Relaxed structures: InAlO3

A uniaxial stress strained InAlO3 along [001]. Positive strain is tensile. Indices refer to the conventional cell of the ordered crystal (Cm). The atoms and the rest of the lattice relaxed, so that the only stress is the imposed one.

InAlO3 (Cm), relaxed in PBE (VASP):
{"group": "Cm", "cell": {"a": 12.136, "b": 3.131, "c": 6.47, "beta": 106.92}, "sites": [["Al", "2a", 0.1477, 0.5, 0.3141], ["Al", "2a", 0.4024, 0.5, 0.1969], ["In", "2a", 0.1402, 0, 0.8346], ["In", "2a", 0.3515, 0, 0.6545], ["O", "2a", 0.0231, 0.5, 0.7609], ["O", "2a", 0.1507, 0, 0.1538], ["O", "2a", 0.1683, 0, 0.5292], ["O", "2a", 0.3113, 0.5, 0.9113], ["O", "2a", 0.3238, 0.5, 0.4012], ["O", "2a", 0.4809, 0, 0.2434]]}

InAlO3 (Cm), -0.75% uniaxial strain along [001], relaxed in PBE (VASP):
10
Lattice="-0.0002 -3.1313 0 1.7525 1.5658 5.8408 -6.421 -0.0004 -0.0001" pbc="T T T"
O -4.791 -1.566 0.214
Al -4.811 0 1.131
In -1.676 -1.566 1.739
O -3.223 0 2.061
O 0.081 0 2.183
O -1.861 -1.566 3.873
O -4.213 -1.566 4.074
Al -3.166 0 4.112
In 0.193 -1.565 4.231
O 0.123 0.001 5.583

InAlO3 (Cm), -1.5% uniaxial strain along [001], relaxed in PBE (VASP):
10
Lattice="-0.0001 -3.1316 0 1.739 1.5658 5.8773 -6.3725 -0.0002 0.0001" pbc="T T T"
O -4.755 -1.566 0.206
Al -4.771 0 1.129
In -1.641 -1.566 1.757
O -3.195 0 2.076
O 0.072 0 2.176
O -1.848 -1.566 3.896
O -4.186 -1.566 4.092
Al -3.141 0 4.133
In 0.185 -1.566 4.29
O 0.111 0 5.632

InAlO3 (Cm), -2.25% uniaxial strain along [001], relaxed in PBE (VASP):
10
Lattice="0.0003 -3.1324 0.0004 1.7235 1.5653 5.9168 -6.324 0.0006 0.0023" pbc="T T T"
O -4.718 -1.565 0.198
Al -4.731 0.002 1.128
In -1.61 -1.565 1.776
O -3.168 0.001 2.093
O 0.065 0.001 2.167
O -1.835 -1.566 3.92
O -4.159 -1.566 4.116
Al -3.117 0.001 4.157
In 0.177 -1.571 4.355
O 0.095 -0.004 5.687

InAlO3 (Cm), -2.25% uniaxial strain along [001], other dimensions held, relaxed in PBE (VASP):
10
Lattice="-0.0001 -3.1316 -0.0002 1.7269 1.5662 5.8064 -6.324 -0.0002 -0.0011" pbc="T T T"
O -4.722 -1.566 0.208
Al -4.738 0 1.115
In -1.633 -1.565 1.733
O -3.168 0 2.05
O 0.069 0 2.163
O -1.836 -1.566 3.861
O -4.149 -1.565 4.039
Al -3.115 0 4.084
In 0.187 -1.566 4.221
O 0.119 -0.001 5.553
